Relaxed structures: H2CuSeO5

In H2CuSeO5, one O atom in 20 (site 5 of 5) was replaced by F, P or S. All runs used one cell of 36 atoms, in which the atoms and the lattice relaxed.

F substituting for O (site 5 of 5) in H2CuSeO5 (P-1), 1 in 20, spin-polarized, relaxed in PBEsol:
36
Lattice="-4.4333 -5.2501 0.1137 2.9091 -2.0877 6.9204 -6.1751 5.5183 0.2475" pbc="T T T"
Cu -5.369 0.132 0.31
Cu -10.582 0.261 0.379
O -1.501 -1.055 0.673
O -6.81 -1.038 0.904
O -4.161 -1.05 1.233
O -5.046 4.222 1.255
H -4.6 -2.547 1.568
H -5.495 2.688 1.77
O -4.574 -3.489 1.934
Se -2.62 -0.73 1.861
Se -7.972 -0.725 2.06
H -5.507 -3.75 2.232
O -5.474 1.761 2.164
O -2.52 0.813 2.421
H -6.427 1.485 2.401
O -7.861 0.839 2.578
O -2.442 -1.806 3.121
O -7.838 -1.774 3.342
Cu -3.353 -3.49 3.434
Cu -4.294 1.766 3.723
F -4.175 -5.17 3.798
O -5.184 0.063 4.211
O 0.162 -2.743 4.71
H -1.304 -3.383 4.879
O -5.137 -2.567 4.87
H -2.148 2.019 5.003
O -2.265 -3.643 5.067
O -3.095 1.748 5.259
H -2.257 -4.572 5.43
Se 0.211 -1.215 5.35
Se -5.054 -1.03 5.459
H -3.08 0.823 5.652
O -2.676 -6.175 6.102
O -3.557 -0.721 6.176
O -1.01 -0.987 6.493
O -6.218 -0.74 6.62

F substituting for O (site 5 of 5) in H2CuSeO5 (P-1), 1 in 20, spin-polarized, relaxed in r2SCAN:
36
Lattice="-4.5532 -5.2605 0.156 2.8414 -2.0261 6.824 -6.097 5.3206 0.2611" pbc="T T T"
Cu -4.54 -5.247 0.194
Cu -5.392 -0.002 0.306
O -1.286 -1.154 0.931
O -3.973 -1.127 1.028
O -4.755 4.088 1.032
O -6.628 -1.244 1.161
H -4.675 -2.571 1.507
H -5.479 2.586 1.704
O -4.686 -3.467 1.919
Se -2.58 -0.785 1.887
Se -7.942 -0.86 2.093
O -5.483 1.704 2.14
H -5.607 -3.672 2.207
O -2.565 0.769 2.384
H -6.423 1.454 2.353
O -7.887 0.719 2.524
O -2.562 -1.8 3.193
Cu -3.451 -3.523 3.434
O -7.975 -1.846 3.412
F -4.203 -5.253 3.628
Cu -4.299 1.653 3.69
O -5.176 -0.109 4.1
O 0.095 -2.779 4.764
H -1.42 -3.509 4.92
O -5.221 -2.693 4.874
H -2.165 1.822 4.99
O -2.374 -3.711 5.091
O -3.101 1.587 5.226
Se 0.051 -1.21 5.271
Se -5.217 -1.139 5.389
H -2.416 -4.612 5.478
H -3.111 0.703 5.655
O -3.068 -6.148 6.243
O -1.261 -0.928 6.276
O -6.547 -0.79 6.309
O -3.859 -0.821 6.309

P substituting for O (site 5 of 5) in H2CuSeO5 (P-1), 1 in 20, spin-polarized, relaxed in PBEsol:
36
Lattice="-4.3991 -5.2299 0.0784 2.9481 -2.0908 7.0107 -6.2571 5.597 0.2729" pbc="T T T"
Cu -5.345 0.233 0.277
O -1.474 -1.023 0.752
O -6.785 -0.94 0.882
O -5.068 4.285 1.223
O -4.153 -1.013 1.256
H -4.537 -2.405 1.639
H -5.523 2.757 1.779
Se -2.624 -0.712 1.906
O -4.596 -3.366 2.009
Se -7.963 -0.639 2.017
H -5.563 -3.586 2.207
O -5.504 1.844 2.199
H -6.459 1.559 2.417
O -2.557 0.84 2.48
O -7.893 0.92 2.556
O -2.442 -1.787 3.186
O -7.852 -1.679 3.32
P -0.001 -0.229 3.477
Cu -3.443 -3.459 3.57
Cu -4.3 1.837 3.741
O -5.15 0.131 4.214
O -5.109 -2.476 4.91
H -1.353 -3.42 4.968
O -2.326 -3.684 5.12
O 0.151 -2.885 5.057
H -2.17 2.139 5.063
O -3.12 1.862 5.309
H -2.314 -4.608 5.524
Se 0.246 -1.285 5.486
Se -5.007 -0.928 5.494
H -3.091 0.933 5.698
O -2.601 -6.128 6.127
O -3.49 -0.637 6.181
O -6.171 -0.656 6.649
O -0.835 -0.87 6.694
Cu -7.651 -1.771 7.303

P substituting for O (site 5 of 5) in H2CuSeO5 (P-1), 1 in 20, spin-polarized, relaxed in r2SCAN (doubtful):
36
Lattice="-4.4907 -5.458 0.0198 3.0548 -2.1396 7.1359 -5.9928 5.5082 0.006" pbc="T T T"
Cu -4.43 -5.422 0.12
O -6.744 -1.125 0.52
O -1.477 -1.077 0.64
O -4.148 -1.225 1.065
O -4.858 4.275 1.128
H -4.614 -2.753 1.426
H -5.394 2.62 1.726
O -4.717 -3.667 1.8
Se -7.813 -0.905 1.766
Se -2.665 -0.907 1.775
H -5.666 -3.787 2.012
O -5.334 1.729 2.133
H -6.252 1.395 2.314
O -7.713 0.618 2.371
O -2.639 0.609 2.406
O -2.472 -2.052 2.937
O -7.594 -2.035 2.936
Cu -3.386 -3.733 3.497
Cu -4.084 1.701 3.629
P -0.127 -0.09 3.776
O -5.021 -0.048 4.272
O -4.912 -2.683 4.807
H -1.149 -3.596 4.933
H -1.908 2.043 4.921
O 0.463 -2.913 4.991
O -2.823 1.707 5.125
O -2.086 -3.8 5.15
Se -4.775 -1.17 5.437
H -2.075 -4.695 5.548
Se 0.506 -1.347 5.515
H -2.754 0.807 5.513
O -3.228 -0.905 6.036
O -2.467 -6.414 6.131
O -0.594 -1.114 6.748
O -5.834 -0.975 6.697
Cu -2.182 -2.16 7.117

S substituting for O (site 5 of 5) in H2CuSeO5 (P-1), 1 in 20, spin-polarized, relaxed in PBEsol:
36
Lattice="-4.3729 -5.3987 -0.0536 2.9941 -2.0291 7.1131 -6.0338 5.6374 0.2054" pbc="T T T"
Cu -5.206 0.119 0.132
Cu -10.357 0.246 0.172
O -1.51 -1.033 0.554
O -6.739 -0.943 0.603
O -4.168 -1.107 1.218
O -4.975 4.386 1.308
H -4.523 -2.612 1.528
Se -2.602 -0.798 1.794
H -5.41 2.787 1.833
O -4.524 -3.573 1.853
Se -7.804 -0.721 1.875
H -5.479 -3.838 2.043
O -5.328 1.865 2.213
O -2.505 0.722 2.425
H -6.258 1.509 2.413
O -7.679 0.791 2.515
O -2.361 -1.959 2.954
O -7.557 -1.874 3.047
Cu -3.327 -3.595 3.466
Cu -4.106 1.884 3.734
S -0.223 0.032 3.959
O -4.995 0.221 4.326
O -4.898 -2.429 4.815
H -1.195 -3.39 4.901
O 0.313 -2.806 4.982
H -1.95 2.254 5.031
O -2.152 -3.68 5.058
O -2.88 1.91 5.256
H -2.11 -4.61 5.419
Se 0.408 -1.251 5.525
Se -4.752 -0.935 5.493
H -2.789 0.979 5.61
O -2.391 -6.248 5.951
O -3.191 -0.668 6.097
O -5.819 -0.729 6.767
O -0.578 -0.984 6.858

S substituting for O (site 5 of 5) in H2CuSeO5 (P-1), 1 in 20, spin-polarized, relaxed in r2SCAN:
36
Lattice="-4.4599 -5.4409 0.0069 3.0089 -2.0879 7.0667 -6.0013 5.5564 0.1081" pbc="T T T"
Cu -5.229 0.039 0.094
Cu -10.406 0.13 0.151
O -6.727 -1.082 0.592
O -1.477 -1.081 0.593
O -4.134 -1.212 1.114
O -4.877 4.282 1.136
H -4.591 -2.728 1.49
H -5.445 2.655 1.737
Se -7.832 -0.877 1.811
Se -2.623 -0.893 1.768
O -4.632 -3.646 1.869
H -5.574 -3.842 2.076
O -5.366 1.766 2.145
O -7.728 0.625 2.448
O -2.578 0.611 2.403
H -6.276 1.426 2.352
O -2.396 -2.055 2.914
O -7.607 -2.028 2.968
Cu -3.378 -3.664 3.476
Cu -4.103 1.782 3.65
S -0.169 -0.046 3.908
O -5.017 0.118 4.288
O -4.919 -2.515 4.769
H -1.215 -3.489 4.883
H -1.932 2.145 4.924
O 0.349 -2.837 4.973
O -2.155 -3.738 5.068
O -2.842 1.823 5.162
Se -4.786 -1.031 5.442
H -2.131 -4.639 5.456
Se 0.417 -1.287 5.501
H -2.75 0.922 5.541
O -2.506 -6.321 6.031
O -3.253 -0.78 6.074
O -5.879 -0.846 6.676
O -0.615 -1.041 6.78
